Relaxed structures: TaWS4

In a sheet of TaWS4, a fraction x of the S atoms was replaced by Te. Every composition used one cell of 6 atoms with 4 of these sites, and the atoms and the in-plane lattice relaxed.

A sheet of TaWS4, relaxed in r2SCAN (VASP):
6
Lattice="3.2677 0 0 0 5.6793 0 0 0 16.1521" pbc="T T F"
S 1.634 0.968 6.518
S 0 3.761 6.548
Ta 0 0.026 8.075
W 1.634 2.821 8.075
S 1.634 0.968 9.632
S 0 3.761 9.602

A sheet of TaWTe2S2, relaxed in r2SCAN (VASP):
6
Lattice="3.4217 0 0 0 5.9184 0 0 0 16.3879" pbc="T T F"
Te 0 3.918 6.249
S 1.711 0.992 6.78
Ta 0 0.019 8.188
W 1.711 2.94 8.187
S 0 3.924 9.578
Te 1.711 1.03 10.182

A sheet of TaWTe2S2, relaxed in PBEsol (VASP):
6
Lattice="3.3088 0 0 0 5.8309 0 0 0 16.3879" pbc="T T F"
Te 0 3.871 6.224
S 1.654 0.981 6.728
W 1.654 2.894 8.197
Ta 0 5.828 8.177
S 0 3.864 9.627
Te 1.654 1.027 10.211

A sheet of TaWTe3S, relaxed in r2SCAN (VASP):
6
Lattice="3.5414 0 0 0 6.1371 0 0 0 16.5071" pbc="T T F"
Te 0 4.071 6.383
Te 1.771 1.05 6.569
W 1.771 3.199 8.313
Ta 0 5.992 8.36
S 0 4.032 9.756
Te 1.771 1.09 10.141

A sheet of TaWTe3S, relaxed in PBEsol (VASP):
6
Lattice="3.3764 0 0 0 6.0342 0 0 0 16.5071" pbc="T T F"
Te 0 4.019 6.342
Te 1.688 1.026 6.506
W 1.688 3.13 8.312
Ta 0 5.878 8.342
S 0 3.962 9.804
Te 1.688 1.094 10.215

A sheet of TaWTe4, relaxed in r2SCAN (VASP):
6
Lattice="3.6318 0 0 0 6.2837 0 0 0 16.6263" pbc="T T F"
Te 1.816 1.06 6.437
Te 0 4.173 6.574
Ta 0 0.112 8.313
W 1.816 3.037 8.313
Te 0 4.173 10.052
Te 1.816 1.06 10.189
